Relaxed structures: BiSb3SeTe5

In BiSb3SeTe5, one Te atom in 15 (site 1 of 5) was replaced by P, As or I. All runs used one cell of 30 atoms, in which the atoms and the lattice relaxed.

P substituting for Te (site 1 of 5) in BiSb3SeTe5 (Cm), 1 in 15, relaxed in PBE+D3(BJ) (VASP):
30
Lattice="6.3293 -3.6542 -0.0087 -0.007 7.2963 0.0043 -2.1301 1.2298 19.7362" pbc="T T T"
Se 0.01 -0.006 0.007
Se 4.208 -0.008 0.009
Se 2.104 3.656 0.013
Sb 4.039 -2.332 1.851
Sb 2.109 1.012 1.86
Sb 0.171 4.964 1.864
P 2.114 -1.22 3.286
Te 0.002 2.433 3.489
Te 4.216 2.424 3.485
Te 0.005 -0.003 5.947
Te 4.165 -0.012 5.94
Te 2.086 3.695 5.944
Bi 4.217 -2.435 7.784
Bi 2.096 1.24 7.775
Bi -0.033 4.861 7.78
Te 2.1 -1.213 9.897
Te -0.008 2.443 9.926
Te 4.202 2.428 9.921
Sb -0.01 0.006 11.901
Sb 4.21 -0.001 11.903
Sb 2.099 3.651 11.907
Te 4.223 -2.438 13.648
Te 2.102 1.212 13.639
Te -0.006 4.87 13.643
Te 2.094 -1.209 16.263
Te 4.184 2.438 16.273
Te -0.027 2.453 16.278
Sb 4.201 0.003 18.029
Sb 2.091 3.656 18.034
Sb -0.018 0.01 18.061

As substituting for Te (site 1 of 5) in BiSb3SeTe5 (Cm), 1 in 15, relaxed in PBE+D3(BJ) (VASP):
30
Lattice="6.3433 -3.6623 -0.0091 -0.0074 7.3118 0.0045 -2.1355 1.2329 19.729" pbc="T T T"
Sb 4.085 -2.359 1.83
Sb 2.113 1.059 1.835
Sb 0.132 4.952 1.839
As 2.117 -1.222 3.396
Te 0 2.435 3.464
Te 4.227 2.432 3.46
Te 0.001 -0.001 5.959
Te 4.178 -0.008 5.951
Te 2.088 3.698 5.956
Bi 4.222 -2.437 7.788
Bi 2.1 1.236 7.787
Bi -0.028 4.875 7.792
Te 2.105 -1.216 9.897
Te -0.011 2.446 9.925
Te 4.212 2.436 9.921
Sb -0.01 0.006 11.903
Sb 4.22 0 11.902
Sb 2.103 3.657 11.906
Te 4.232 -2.443 13.639
Te 2.107 1.217 13.636
Te -0.007 4.878 13.641
Te 2.101 -1.213 16.252
Te 4.19 2.442 16.26
Te -0.027 2.462 16.265
Sb -0.018 0.01 18.049
Sb 4.21 0.003 18.009
Sb 2.095 3.664 18.014
Se -2.115 1.221 19.719
Se 2.074 1.221 19.72
Se -0.028 4.905 19.725

I substituting for Te (site 1 of 5) in BiSb3SeTe5 (Cm), 1 in 15, relaxed in PBE+D3(BJ) (VASP):
30
Lattice="6.5267 -3.7682 0.0173 -0.0504 7.449 -0.0087 -2.1352 1.2328 19.4617" pbc="T T T"
Sb -0.167 4.875 1.546
Sb 4.501 -2.599 1.572
Sb 2.171 1.388 1.555
I 2.154 -1.244 3.337
Te -0.03 2.485 3.316
Te 4.31 2.465 3.325
Te 2.146 3.695 6.045
Te -0.011 0.007 6.052
Te 4.35 -0.025 6.053
Bi 4.353 -2.513 7.835
Bi 2.167 1.222 7.816
Bi -0.025 4.961 7.807
Te 2.201 -1.271 9.888
Te 4.342 2.439 9.882
Te 0.008 2.469 9.874
Sb 0.027 -0.015 11.808
Sb 4.361 -0.045 11.804
Sb 2.17 3.695 11.796
Te 4.384 -2.531 13.506
Te 2.196 1.208 13.493
Te 0.001 4.943 13.485
Te 2.234 -1.29 16.031
Te 0.033 2.443 16.029
Te 4.377 2.431 16.038
Sb 4.366 -0.055 17.723
Sb 0.024 -0.014 17.653
Sb 2.18 3.696 17.715
Se 4.381 -2.529 19.436
Se 2.222 1.221 19.443
Se 0.003 4.914 19.435
